Relaxed structures: La2MnPt3As4

One point defect at a time was put into La2MnPt3As4: As vacancy (site 3 of 3); Pt-on-As antisite (site 3 of 3). The perfect cell has 30 atoms. Its lattice was held, and the atoms relaxed.

La2MnPt3As4 (P-4m2), spin-polarized, not the ground state, relaxed in r2SCAN:
{"group": "P-4m2", "cell": {"a": 4.448, "c": 10.064}, "sites": [["As", "1c", 0.5, 0.5, 0.5], ["As", "1d", 0, 0, 0.5], ["As", "2g", 0, 0.5, 0.1334], ["La", "2g", 0, 0.5, 0.7419], ["Mn", "1a", 0, 0, 0], ["Pt", "1b", 0.5, 0.5, 0], ["Pt", "2g", 0, 0.5, 0.383]]}

A neutral As vacancy (site 3 of 3) in La2MnPt3As4 (P-4m2), 30-atom cell, spin-polarized, not the ground state, relaxed in r2SCAN:
29
Lattice="4.448 4.448 0 -8.896 4.448 0 0 0 10.0637" pbc="T T T"
As -6.66 4.449 1.268
As -2.236 4.446 1.268
As 2.224 4.448 1.275
La 0.025 6.629 2.506
La -4.473 6.715 2.506
La 0 2.224 2.585
Pt -2.176 4.426 3.793
Pt 2.224 4.448 3.843
Pt -6.72 4.469 3.793
As -4.448 4.448 4.92
As -2.224 6.672 4.917
As -2.2 2.208 5.031
As 2.2 2.24 5.031
As -0.016 0.119 5.103
As 0.016 4.329 5.103
Pt -4.418 6.667 6.101
Pt -0.03 6.677 6.101
La -2.236 4.443 7.395
La 2.224 4.448 7.411
La -6.66 4.453 7.395
Pt 0 2.224 7.947
As 0.021 6.586 8.673
As -4.469 6.758 8.673
Mn -0.001 0.454 9.882
Mn 0.001 3.994 9.882
Pt 2.088 2.198 10
Pt -2.088 2.25 10
Mn -4.448 4.448 9.975
Pt -2.224 6.672 10.003

A neutral As vacancy (site 3 of 3) in La2MnPt3As4 (P-4m2), 30-atom cell, spin-polarized, not the ground state, relaxed in PBEsol:
29
Lattice="4.3885 4.3885 0 -8.7771 4.3885 0 0 0 9.9536" pbc="T T T"
As -6.554 4.4 1.226
As -2.223 4.377 1.226
As 2.194 4.389 1.233
La 0.031 6.538 2.449
La -4.42 6.628 2.449
La 0 2.194 2.485
Pt -6.627 4.419 3.719
Pt -2.15 4.359 3.719
Pt 2.194 4.389 3.767
As -4.389 4.389 4.872
As -2.194 6.583 4.872
As -2.113 2.177 5.011
As 2.113 2.211 5.011
As -0.015 0.14 5.054
As 0.015 4.249 5.054
Pt -4.376 6.585 6.087
Pt -0.013 6.581 6.087
La -6.561 4.385 7.35
La -2.217 4.392 7.35
La 2.194 4.389 7.377
Pt 0 2.194 7.858
As 0.033 6.528 8.618
As -4.422 6.638 8.618
Mn 0.009 0.391 9.77
Pt -2.03 2.207 9.846
Pt 2.03 2.182 9.846
Mn -0.009 3.997 9.77
Mn -4.389 4.389 9.88
Pt -2.194 6.583 9.898

A neutral Pt-on-As antisite (site 3 of 3) in La2MnPt3As4 (P-4m2), 30-atom cell, spin-polarized, not the ground state, relaxed in r2SCAN:
30
Lattice="4.448 4.448 0 -8.896 4.448 0 0 0 10.0637" pbc="T T T"
Mn -4.448 4.448 0
Pt -2.224 6.672 0.01
Pt -2.492 2.241 0.105
Pt -6.404 6.655 0.105
As -6.681 4.436 1.345
As 2.224 4.448 1.33
As -2.215 4.46 1.345
La 0 2.224 2.467
La -4.431 6.667 2.626
La -0.017 6.677 2.626
Pt 2.224 4.448 3.837
Pt -6.675 4.433 3.856
Pt -2.221 4.463 3.856
As -2.218 2.222 4.992
As 2.218 2.226 4.992
As -4.448 4.448 5.035
As 0.009 4.447 5.022
As 4.439 4.449 5.022
As -2.224 6.672 5.051
Pt 0 2.224 6.12
Pt -4.434 2.229 6.19
Pt -4.462 6.667 6.19
La -2.168 4.359 7.5
La 2.224 4.448 7.521
La -6.728 4.537 7.5
As -4.377 6.643 8.673
As -0.071 6.701 8.673
Pt 0 2.224 8.791
Mn 0.01 4.5 10.055
Mn -4.458 8.844 10.055

A neutral Pt-on-As antisite (site 3 of 3) in La2MnPt3As4 (P-4m2), 30-atom cell, spin-polarized, not the ground state, relaxed in PBEsol:
30
Lattice="4.3885 4.3885 0 -8.7771 4.3885 0 0 0 9.9536" pbc="T T T"
Mn -0.008 4.495 0.012
Pt -2.194 6.583 0.008
Mn -4.381 8.671 0.012
Pt -2.468 2.213 0.084
Pt -6.309 6.564 0.084
As -6.583 4.379 1.296
As -2.194 4.398 1.296
As 2.194 4.389 1.257
La 0 2.194 2.39
La -4.369 6.579 2.569
La -0.02 6.587 2.569
Pt 2.194 4.389 3.739
Pt -6.583 4.383 3.773
Pt -2.194 4.394 3.773
As -2.18 2.186 4.946
As 2.18 2.203 4.946
As -0.011 0.01 4.962
As -4.389 4.389 4.984
As 0.011 4.378 4.962
As -2.194 6.583 4.986
Pt 0 2.194 6.143
Pt -4.375 2.188 6.151
Pt -4.402 6.589 6.151
La -2.138 4.297 7.443
La -6.639 4.48 7.443
La 2.194 4.389 7.482
As -4.475 2.25 8.6
As -4.302 6.527 8.6
Pt 0 2.194 8.788
Mn -4.389 4.389 9.949
